Relaxed structures: WTe2

In a sheet of WTe2, every W atom was replaced by V, Nb or Mo. Each began in the structure of WTe2, and the atoms and the in-plane lattice relaxed within its symmetry.

A sheet of VTe2, held on the lattice of WTe2, spin-polarized, relaxed in PBE (VASP):
3
Lattice="-3.5571 0 0 1.7786 -3.0805 0 0 0 16.6369" pbc="T T F"
Te -1.779 -1.027 6.552
V 0 -2.054 8.318
Te -1.779 -1.027 10.085
